Relaxed structures: InGaAs2

Biaxial strain was applied to InGaAs2 in the (11-20) plane. Positive strain is tensile. Indices refer to the conventional cell of the ordered crystal (P3m1). The atoms and the rest of the lattice relaxed, so that the only stress is the imposed one.

InGaAs2 (P3m1), -1.5% biaxial strain in the (11-20) plane, relaxed in PBE (GPAW):
{"group": "Cm", "cell": {"a": 7.184, "b": 4.257, "c": 13.695, "beta": 90.0}, "sites": [["As", "2a", 0.004, 0, 0.0501], ["As", "2a", 0.0043, 0, 0.5756], ["As", "2a", 0.1617, 0.5, 0.3135], ["As", "2a", 0.1633, 0.5, 0.8125], ["Ga", "2a", 0.1684, 0.5, 0.9944], ["Ga", "2a", 0.499, 0.5, 0.7567], ["In", "2a", 0.1672, 0.5, 0.5058], ["In", "2a", 0.4988, 0.5, 0.2435]]}

InGaAs2 (P3m1), +1.5% biaxial strain in the (11-20) plane, relaxed in PBE (GPAW):
{"group": "Cm", "cell": {"a": 7.403, "b": 4.171, "c": 14.112, "beta": 90.0}, "sites": [["As", "2a", 0.0029, 0, 0.9489], ["As", "2a", 0.0029, 0, 0.4237], ["As", "2a", 0.3298, 0, 0.6856], ["As", "2a", 0.331, 0, 0.1868], ["Ga", "2a", 0.3345, 0, 0.0067], ["Ga", "2a", 0.4995, 0.5, 0.2444], ["In", "2a", 0.3331, 0, 0.4948], ["In", "2a", 0.4997, 0.5, 0.7571]]}

InGaAs2 (P3m1), +3% biaxial strain in the (11-20) plane, relaxed in PBE (GPAW):
{"group": "Cm", "cell": {"a": 7.512, "b": 4.14, "c": 14.321, "beta": 90.0}, "sites": [["As", "2a", 0.0051, 0, 0.9485], ["As", "2a", 0.0052, 0, 0.4235], ["As", "2a", 0.3269, 0, 0.6853], ["As", "2a", 0.3294, 0, 0.1866], ["Ga", "2a", 0.3356, 0, 0.007], ["Ga", "2a", 0.499, 0.5, 0.2449], ["In", "2a", 0.3328, 0, 0.495], ["In", "2a", 0.4993, 0.5, 0.7572]]}

InGaAs2 (P3m1), +3% biaxial strain in the (11-20) plane, other dimensions held, relaxed in PBE (GPAW):
{"group": "Cm", "cell": {"a": 7.512, "b": 4.211, "c": 14.321, "beta": 90.0}, "sites": [["As", "2a", 0.0032, 0, 0.4241], ["As", "2a", 0.0033, 0, 0.9486], ["As", "2a", 0.3292, 0, 0.6856], ["As", "2a", 0.3309, 0, 0.1868], ["Ga", "2a", 0.335, 0, 0.0068], ["Ga", "2a", 0.4993, 0.5, 0.2448], ["In", "2a", 0.3329, 0, 0.4946], ["In", "2a", 0.4996, 0.5, 0.7566]]}
